Relaxed structures: InP

In InP, every In atom was replaced by Al or Ga. Each began in the structure of InP, and the atoms and the lattice relaxed within its symmetry.

GaP (F-43m), relaxed in revPBE (Quantum ESPRESSO):
{"group": "F-43m", "cell": {"a": 5.543}, "sites": [["Ga", "4a", 0, 0, 0], ["P", "4c", 0.25, 0.25, 0.25]]}
